Relaxed structures: NaBeAs

In NaBeAs, every Be atom was replaced by Mg or Zn. Each began in the structure of NaBeAs, and the atoms and the lattice relaxed within its symmetry.

NaBeAs (P-6m2), relaxed in PBEsol (GPAW):
{"group": "P-6m2", "cell": {"a": 3.803, "c": 4.545}, "sites": [["As", "1d", "1/3", "2/3", 0.5], ["Be", "1b", 0, 0, 0.5], ["Na", "1e", "2/3", "1/3", 0]]}

NaMgAs (P-6m2), unstable to distortion according to a learned potential, relaxed in HSE06 (VASP):
{"group": "P-6m2", "cell": {"a": 4.383, "c": 4.653}, "sites": [["As", "1d", "1/3", "2/3", 0.5], ["Mg", "1b", 0, 0, 0.5], ["Na", "1e", "2/3", "1/3", 0]]}

NaMgAs (P-6m2), unstable to distortion according to a learned potential, relaxed in PBEsol (GPAW):
{"group": "P-6m2", "cell": {"a": 4.39, "c": 4.596}, "sites": [["As", "1d", "1/3", "2/3", 0.5], ["Mg", "1b", 0, 0, 0.5], ["Na", "1e", "2/3", "1/3", 0]]}

NaMgAs (P-6m2), unstable to distortion according to a learned potential, relaxed in PBEsol+D3(BJ) (Quantum ESPRESSO):
{"group": "P-6m2", "cell": {"a": 4.344, "c": 4.4}, "sites": [["As", "1d", "1/3", "2/3", 0.5], ["Mg", "1b", 0, 0, 0.5], ["Na", "1e", "2/3", "1/3", 0]]}

NaZnAs (P-6m2), relaxed in HSE06 (VASP):
{"group": "P-6m2", "cell": {"a": 4.159, "c": 4.606}, "sites": [["As", "1d", "1/3", "2/3", 0.5], ["Na", "1e", "2/3", "1/3", 0], ["Zn", "1b", 0, 0, 0.5]]}

NaZnAs (P-6m2), relaxed in PBEsol (GPAW):
{"group": "P-6m2", "cell": {"a": 4.128, "c": 4.564}, "sites": [["As", "1d", "1/3", "2/3", 0.5], ["Na", "1e", "2/3", "1/3", 0], ["Zn", "1b", 0, 0, 0.5]]}

NaZnAs (P-6m2), relaxed in PBEsol+D3(BJ) (Quantum ESPRESSO):
{"group": "P-6m2", "cell": {"a": 4.088, "c": 4.371}, "sites": [["As", "1d", "1/3", "2/3", 0.5], ["Na", "1e", "2/3", "1/3", 0], ["Zn", "1b", 0, 0, 0.5]]}
